Hexagonal Mn6IrPd from first principles

Mn6IrPd was derived from Mn6IrPt (P-6m2; itself made from Mn3Pt by substitution) by replacing Pt by Pd.

How was it computed?
GPAW relaxed the cell in PBE, with GPAW's PBE PAW data sets, plane waves to 600 eV, Gaussian smearing of 0.1 eV. A copy was also relaxed with the machine-learned potential MACE-MPA-0 and r2SCAN (VASP).

Computing times, on virtual CPUs of a shared server
Method | k-points | One run
PBE (GPAW) | 8×8×9 | 84 s on 6 CPUs
r2SCAN (VASP) | 8×8×9 | not given
MACE-MPA-0 | n/a | under 1 s on 1 CPU
One run is the wall time to compute the 8-atom cell from scratch, at fixed geometry with those k-points, plus any analysis of its bands, orbitals and charges, which differs between methods.

The density of states is a broadened average over interpolated bands, and can be 20% or more from the value at the Fermi level itself. The properties listed below are for a state without spin. Of similar compositions that were left so, about one in seven turned out to have a magnetic state that lies lower, so the missing moment may come from the set-up. The formation energy's elemental references include antiferromagnetic fcc Mn. A review of the runs doubts the formation energy from r2SCAN (VASP), as a missing or small moment may come from starting with too little spin, or none.

Where are the atoms?
The crystal is hexagonal (P-6m2). Its primitive cell in POSCAR format:
Mn6IrPd
1.0
5.2005 0 0
-2.6002 4.5037 0
0 0 4.0387
Mn Ir Pd
6 1 1
Direct
0.8198 0.6396 0
0.3604 0.1802 0
0.8198 0.1802 0
0.5141 0.0281 0.5
0.9719 0.4859 0.5
0.5141 0.4859 0.5
0 0 0.5
0.3333 0.6667 0

What does the calculation predict?
Formation energy (eV/atom): PBE gives −0.073, MACE-MPA-0 gives −0.076, r2SCAN gives 0.284
Volume per atom (Å³): PBE gives 11.82, MACE-MPA-0 gives 12.50, r2SCAN gives 11.49
Bulk modulus (GPa): MACE-MPA-0 gives 56
Density of states at E_F (states/eV per atom): PBE gives 0.78, r2SCAN gives 0.72

It has no band gap in PBE, and the states at the Fermi level are mainly Mn d.

What is known of its stability?
At 0 K, MACE-MPA-0 finds no imaginary vibration in a supercell of 64 atoms.